Relaxed structures: K4OBr2

Films of K4OBr2 with (100) faces were cut to different thicknesses. Each has the bulk's composition, and bare surfaces. The in-plane lattice was held at the bulk's, and all atoms relaxed.

K4OBr2 (I4/mmm), relaxed in HSE06:
{"group": "I4/mmm", "cell": {"a": 5.18, "c": 16.633}, "sites": [["Br", "4e", 0, 0, 0.3549], ["K", "4c", 0, 0.5, 0], ["K", "4e", 0, 0, 0.1537], ["O", "2a", 0, 0, 0]]}

K4OBr2 (I4/mmm), relaxed in PBEsol:
{"group": "I4/mmm", "cell": {"a": 5.12, "c": 16.371}, "sites": [["Br", "4e", 0, 0, 0.3562], ["K", "4c", 0, 0.5, 0], ["K", "4e", 0, 0, 0.1546], ["O", "2a", 0, 0, 0]]}

K4OBr2 (I4/mmm), relaxed in r2SCAN+D4:
{"group": "I4/mmm", "cell": {"a": 5.12, "c": 16.464}, "sites": [["Br", "4e", 0, 0, 0.3558], ["K", "4c", 0, 0.5, 0], ["K", "4e", 0, 0, 0.1547], ["O", "2a", 0, 0, 0]]}

The (100) surface of K4OBr2 (I4/mmm), 5.1 Å film, relaxed in HSE06:
14
Lattice="16.6327 0 0 0 5.1802 0 0 0 15.5601" pbc="T T F"
K 0 0 6.251
K 8.316 0 6.56
Br 2.439 2.59 6.622
Br 14.194 2.59 6.622
O 8.316 2.59 6.828
K 5.789 2.59 6.857
K 10.844 2.59 6.857
O 0 0 8.732
K 2.527 0 8.703
K 14.105 0 8.703
Br 5.877 0 8.938
Br 10.755 0 8.938
K 0 2.59 9
K 8.316 2.59 9.309

The (100) surface of K4OBr2 (I4/mmm), 5.1 Å film, relaxed in PBEsol:
14
Lattice="16.3706 0 0 0 5.1202 0 0 0 15.5601" pbc="T T F"
K 0 0 6.27
K 8.185 0 6.546
Br 2.374 2.56 6.659
Br 13.997 2.56 6.659
O 8.185 2.56 6.834
K 5.677 2.56 6.868
K 10.694 2.56 6.868
O 0 0 8.726
K 2.508 0 8.692
K 13.862 0 8.692
Br 5.811 0 8.901
Br 10.559 0 8.901
K 0 2.56 9.014
K 8.185 2.56 9.29

The (100) surface of K4OBr2 (I4/mmm), 5.1 Å film, relaxed in r2SCAN:
14
Lattice="16.5251 0 0 0 5.1414 0 0 0 15.5601" pbc="T T F"
K 0 0 6.263
K 8.263 0 6.527
Br 2.398 2.571 6.643
Br 14.127 2.571 6.643
K 5.735 2.571 6.847
O 8.263 2.571 6.816
K 10.79 2.571 6.847
O 0 0 8.744
K 2.527 0 8.713
K 13.998 0 8.713
Br 5.864 0 8.917
Br 10.661 0 8.917
K 0 2.571 9.034
K 8.263 2.571 9.297

The (100) surface of K4OBr2 (I4/mmm), 5.1 Å film, relaxed in r2SCAN+D4:
14
Lattice="16.464 0 0 0 5.12 0 0 0 15.5601" pbc="T T F"
K 0 0 6.27
K 8.232 0 6.508
Br 2.384 2.56 6.645
Br 14.08 2.56 6.645
K 5.707 2.56 6.841
O 8.232 2.56 6.807
K 10.757 2.56 6.841
K 2.525 0 8.719
K 13.939 0 8.719
O 0 0 8.753
Br 5.848 0 8.915
Br 10.616 0 8.915
K 0 2.56 9.052
K 8.232 2.56 9.29

The (100) surface of K4OBr2 (I4/mmm), 7.7 Å film, relaxed in HSE06:
21
Lattice="16.6327 0 0 0 5.1802 0 0 0 18.1202" pbc="T T F"
K 8.316 0 6.204
K 0 0 6.528
O 8.316 2.59 6.49
Br 2.472 2.59 6.693
K 5.763 2.59 6.703
K 10.87 2.59 6.703
Br 14.161 2.59 6.693
O 0 0 9.06
K 2.566 0 9.06
Br 5.992 0 9.06
Br 10.64 0 9.06
K 14.067 0 9.06
K 0 2.59 9.06
K 8.316 2.59 9.06
Br 2.472 2.59 11.428
K 5.763 2.59 11.417
K 10.87 2.59 11.417
Br 14.161 2.59 11.428
K 0 0 11.592
O 8.316 2.59 11.63
K 8.316 0 11.917

The (100) surface of K4OBr2 (I4/mmm), 7.7 Å film, relaxed in PBEsol:
21
Lattice="16.3706 0 0 0 5.1202 0 0 0 18.1202" pbc="T T F"
K 8.185 0 6.21
O 8.185 2.56 6.519
K 0 0 6.553
Br 2.414 2.56 6.747
Br 13.956 2.56 6.747
K 5.652 2.56 6.753
K 10.719 2.56 6.753
O 0 0 9.06
K 2.538 0 9.06
Br 5.921 0 9.06
Br 10.449 0 9.06
K 13.832 0 9.06
K 0 2.56 9.06
K 8.185 2.56 9.06
Br 2.414 2.56 11.373
K 5.652 2.56 11.367
K 10.719 2.56 11.367
Br 13.956 2.56 11.373
K 0 0 11.567
O 8.185 2.56 11.602
K 8.185 0 11.911

The (100) surface of K4OBr2 (I4/mmm), 7.7 Å film, relaxed in r2SCAN:
21
Lattice="16.5251 0 0 0 5.1414 0 0 0 18.1202" pbc="T T F"
K 8.263 0 6.181
K 0 0 6.531
O 8.263 2.571 6.502
Br 2.439 2.571 6.729
K 5.712 2.571 6.739
K 10.814 2.571 6.739
Br 14.086 2.571 6.729
O 0 0 9.06
K 2.556 0 9.06
Br 5.97 0 9.06
Br 10.555 0 9.06
K 13.969 0 9.06
K 0 2.571 9.06
K 8.263 2.571 9.06
Br 2.439 2.571 11.391
K 5.712 2.571 11.381
K 10.814 2.571 11.381
Br 14.086 2.571 11.391
K 0 0 11.589
O 8.263 2.571 11.618
K 8.263 0 11.939

The (100) surface of K4OBr2 (I4/mmm), 7.7 Å film, relaxed in r2SCAN+D4:
21
Lattice="16.464 0 0 0 5.12 0 0 0 18.1202" pbc="T T F"
K 8.232 0 6.166
K 0 0 6.532
O 8.232 2.56 6.504
Br 2.428 2.56 6.734
K 5.685 2.56 6.748
K 10.779 2.56 6.748
Br 14.036 2.56 6.734
O 0 0 9.06
K 2.551 0 9.06
Br 5.944 0 9.06
Br 10.52 0 9.06
K 13.913 0 9.06
K 0 2.56 9.06
K 8.232 2.56 9.06
Br 2.428 2.56 11.386
K 5.685 2.56 11.373
K 10.779 2.56 11.373
Br 14.036 2.56 11.386
K 0 0 11.588
O 8.232 2.56 11.616
K 8.232 0 11.955

The (100) surface of K4OBr2 (I4/mmm), 10.2 Å film, relaxed in HSE06:
28
Lattice="16.6327 0 0 0 5.1802 0 0 0 20.6803" pbc="T T F"
K 8.316 0 6.328
K 0 0 6.391
O 8.316 2.59 6.581
Br 2.463 2.59 6.667
Br 14.17 2.59 6.667
K 5.792 2.59 6.755
K 10.841 2.59 6.755
O 0 0 8.9
K 2.571 0 8.893
K 14.062 0 8.893
Br 5.94 0 8.997
Br 10.692 0 8.997
K 0 2.59 8.993
K 8.316 2.59 9.17
K 0 0 11.51
K 8.316 0 11.687
Br 2.376 2.59 11.684
Br 14.257 2.59 11.684
K 5.746 2.59 11.787
O 8.316 2.59 11.78
K 10.887 2.59 11.787
K 2.524 0 13.925
K 14.108 0 13.925
Br 5.854 0 14.014
Br 10.779 0 14.014
O 0 0 14.1
K 8.316 2.59 14.29
K 0 2.59 14.352

The (100) surface of K4OBr2 (I4/mmm), 10.2 Å film, relaxed in PBEsol:
28
Lattice="16.3706 0 0 0 5.1202 0 0 0 20.6803" pbc="T T F"
K 8.185 0 6.347
K 0 0 6.435
O 8.185 2.56 6.618
Br 2.405 2.56 6.744
Br 13.965 2.56 6.744
K 5.68 2.56 6.814
K 10.691 2.56 6.814
O 0 0 8.919
K 2.545 0 8.919
K 13.826 0 8.919
Br 5.872 0 9.009
Br 10.499 0 9.009
K 0 2.56 9.033
K 8.185 2.56 9.177
K 0 0 11.503
K 8.185 0 11.648
Br 2.313 2.56 11.671
Br 14.057 2.56 11.671
K 5.641 2.56 11.761
O 8.185 2.56 11.761
K 10.73 2.56 11.761
K 2.505 0 13.866
Br 5.78 0 13.936
Br 10.591 0 13.936
K 13.865 0 13.866
O 0 0 14.062
K 8.185 2.56 14.245
K 0 2.56 14.333

The (100) surface of K4OBr2 (I4/mmm), 10.2 Å film, relaxed in r2SCAN:
28
Lattice="16.5251 0 0 0 5.1414 0 0 0 20.6803" pbc="T T F"
K 8.263 0 6.309
K 0 0 6.414
O 8.263 2.571 6.593
Br 2.434 2.571 6.723
Br 14.091 2.571 6.723
K 5.736 2.571 6.798
K 10.79 2.571 6.798
O 0 0 8.92
K 2.562 0 8.937
K 13.963 0 8.937
Br 5.922 0 9.025
Br 10.603 0 9.025
K 0 2.571 9.027
K 8.263 2.571 9.167
K 0 0 11.513
K 8.263 0 11.653
Br 2.341 2.571 11.655
K 5.7 2.571 11.743
K 10.825 2.571 11.743
Br 14.184 2.571 11.655
O 8.263 2.571 11.76
K 2.527 0 13.883
K 13.998 0 13.883
Br 5.829 0 13.957
Br 10.696 0 13.957
O 0 0 14.087
K 8.263 2.571 14.266
K 0 2.571 14.371

The (100) surface of K4OBr2 (I4/mmm), 10.2 Å film, relaxed in r2SCAN+D4:
28
Lattice="16.464 0 0 0 5.12 0 0 0 20.6803" pbc="T T F"
K 8.232 0 6.297
K 0 0 6.421
O 8.232 2.56 6.599
Br 2.425 2.56 6.734
Br 14.039 2.56 6.734
K 5.708 2.56 6.814
K 10.756 2.56 6.814
O 0 0 8.925
K 2.556 0 8.949
K 13.908 0 8.949
Br 5.898 0 9.041
Br 10.566 0 9.041
K 0 2.56 9.033
K 8.232 2.56 9.169
K 0 0 11.511
K 8.232 0 11.648
Br 2.334 2.56 11.639
Br 14.13 2.56 11.639
K 5.676 2.56 11.731
K 10.788 2.56 11.731
O 8.232 2.56 11.756
K 2.524 0 13.866
Br 5.807 0 13.946
Br 10.657 0 13.946
K 13.94 0 13.866
O 0 0 14.082
K 8.232 2.56 14.259
K 0 2.56 14.383

The (100) surface of K4OBr2 (I4/mmm), 12.8 Å film, relaxed in HSE06:
35
Lattice="16.6327 0 0 0 5.1802 0 0 0 23.2404" pbc="T T F"
K 8.316 0 6.183
K 0 0 6.47
O 8.316 2.59 6.471
Br 2.467 2.59 6.707
K 5.774 2.59 6.701
K 10.859 2.59 6.701
Br 14.165 2.59 6.707
O 0 0 8.982
K 2.556 0 8.993
Br 5.955 0 8.988
Br 10.678 0 8.988
K 14.076 0 8.993
K 8.316 2.59 9.047
K 0 2.59 9.059
K 0 0 11.62
K 8.316 0 11.62
Br 2.43 2.59 11.62
K 5.744 2.59 11.62
O 8.316 2.59 11.62
K 10.889 2.59 11.62
Br 14.203 2.59 11.62
K 2.556 0 14.248
K 14.076 0 14.248
K 0 2.59 14.181
K 8.316 2.59 14.193
O 0 0 14.258
Br 5.955 0 14.252
Br 10.678 0 14.252
Br 2.467 2.59 16.534
K 5.774 2.59 16.54
K 10.859 2.59 16.54
Br 14.165 2.59 16.534
K 0 0 16.771
O 8.316 2.59 16.769
K 8.316 0 17.057

The (100) surface of K4OBr2 (I4/mmm), 12.8 Å film, relaxed in PBEsol:
35
Lattice="16.3706 0 0 0 5.1202 0 0 0 23.2404" pbc="T T F"
K 8.185 0 6.219
K 0 0 6.527
O 8.185 2.56 6.526
Br 2.411 2.56 6.801
K 5.663 2.56 6.779
K 10.708 2.56 6.779
Br 13.96 2.56 6.801
O 0 0 9.012
K 2.531 0 9.032
Br 5.885 0 9.022
Br 10.486 0 9.022
K 13.84 0 9.032
K 0 2.56 9.106
K 8.185 2.56 9.072
K 0 0 11.62
K 8.185 0 11.62
Br 2.371 2.56 11.62
K 5.638 2.56 11.62
O 8.185 2.56 11.62
K 10.733 2.56 11.62
Br 14 2.56 11.62
K 0 2.56 14.135
O 0 0 14.228
K 2.531 0 14.208
Br 5.885 0 14.219
Br 10.486 0 14.219
K 13.84 0 14.208
K 8.185 2.56 14.168
Br 2.411 2.56 16.44
Br 13.96 2.56 16.44
K 5.663 2.56 16.462
K 10.708 2.56 16.462
K 0 0 16.713
O 8.185 2.56 16.714
K 8.185 0 17.021

The (100) surface of K4OBr2 (I4/mmm), 12.8 Å film, relaxed in r2SCAN:
35
Lattice="16.5251 0 0 0 5.1414 0 0 0 23.2404" pbc="T T F"
K 8.263 0 6.172
K 0 0 6.497
O 8.263 2.571 6.495
Br 2.437 2.571 6.774
K 5.721 2.571 6.758
K 10.804 2.571 6.758
Br 14.088 2.571 6.774
O 0 0 9.003
K 2.55 0 9.033
Br 5.933 0 9.023
Br 10.592 0 9.023
K 13.975 0 9.033
K 0 2.571 9.095
K 8.263 2.571 9.059
K 0 0 11.62
K 8.263 0 11.62
Br 2.397 2.571 11.62
K 5.698 2.571 11.62
O 8.263 2.571 11.62
K 10.828 2.571 11.62
Br 14.128 2.571 11.62
K 0 2.571 14.145
O 0 0 14.238
K 2.55 0 14.207
Br 5.933 0 14.217
Br 10.592 0 14.217
K 13.975 0 14.207
K 8.263 2.571 14.181
Br 2.437 2.571 16.467
K 5.721 2.571 16.482
K 10.804 2.571 16.482
Br 14.088 2.571 16.467
K 0 0 16.744
O 8.263 2.571 16.746
K 8.263 0 17.068

The (100) surface of K4OBr2 (I4/mmm), 12.8 Å film, relaxed in r2SCAN+D4:
35
Lattice="16.464 0 0 0 5.12 0 0 0 23.2404" pbc="T T F"
K 8.232 0 6.161
K 0 0 6.509
O 8.232 2.56 6.504
Br 2.427 2.56 6.792
K 5.695 2.56 6.78
K 10.77 2.56 6.78
Br 14.037 2.56 6.792
O 0 0 9.013
K 2.545 0 9.049
Br 5.908 0 9.042
Br 10.556 0 9.042
K 13.919 0 9.049
K 0 2.56 9.107
K 8.232 2.56 9.066
K 0 0 11.62
K 8.232 0 11.62
Br 2.388 2.56 11.62
K 5.673 2.56 11.62
O 8.232 2.56 11.62
K 10.791 2.56 11.62
Br 14.076 2.56 11.62
K 0 2.56 14.133
O 0 0 14.227
K 2.545 0 14.191
Br 5.908 0 14.199
Br 10.556 0 14.199
K 13.919 0 14.191
K 8.232 2.56 14.175
Br 2.427 2.56 16.448
Br 14.037 2.56 16.448
K 5.695 2.56 16.46
K 10.77 2.56 16.46
K 0 0 16.731
O 8.232 2.56 16.736
K 8.232 0 17.079
